Relaxed structures: HFeSe2

Biaxial strain was applied to HFeSe2 in the (001) plane. Positive strain is tensile. Indices refer to the conventional cell of the ordered crystal (Pnnm). The atoms and the rest of the lattice relaxed, so that the only stress is the imposed one.

HFeSe2 (Pnnm), +0.8% biaxial strain in the (001) plane, spin-polarized, relaxed in PBEsol (VASP):
{"group": "Pnnm", "cell": {"a": 5.243, "b": 5.842, "c": 3.595}, "sites": [["Fe", "2d", 0, 0.5, 0.5], ["H", "2b", 0, 0, 0.5], ["Se", "4g", 0.2305, 0.6646, 0]]}

HFeSe2 (Pnnm), +1.6% biaxial strain in the (001) plane, spin-polarized, relaxed in PBEsol (VASP):
{"group": "Pnnm", "cell": {"a": 5.284, "b": 5.888, "c": 3.575}, "sites": [["Fe", "2d", 0, 0.5, 0.5], ["H", "2b", 0, 0, 0.5], ["Se", "4g", 0.232, 0.664, 0]]}

HFeSe2 (Pnnm), +2.4% biaxial strain in the (001) plane, spin-polarized, relaxed in PBEsol (VASP):
{"group": "Pnnm", "cell": {"a": 5.326, "b": 5.935, "c": 3.556}, "sites": [["Fe", "2d", 0, 0.5, 0.5], ["H", "2b", 0, 0, 0.5], ["Se", "4g", 0.2336, 0.6634, 0]]}

HFeSe2 (Pnnm), +2.4% biaxial strain in the (001) plane, other dimensions held, spin-polarized, relaxed in PBEsol (VASP):
{"group": "Pnnm", "cell": {"a": 5.326, "b": 5.935, "c": 3.614}, "sites": [["Fe", "2d", 0, 0.5, 0.5], ["H", "2b", 0, 0, 0.5], ["Se", "4g", 0.2319, 0.6626, 0]]}
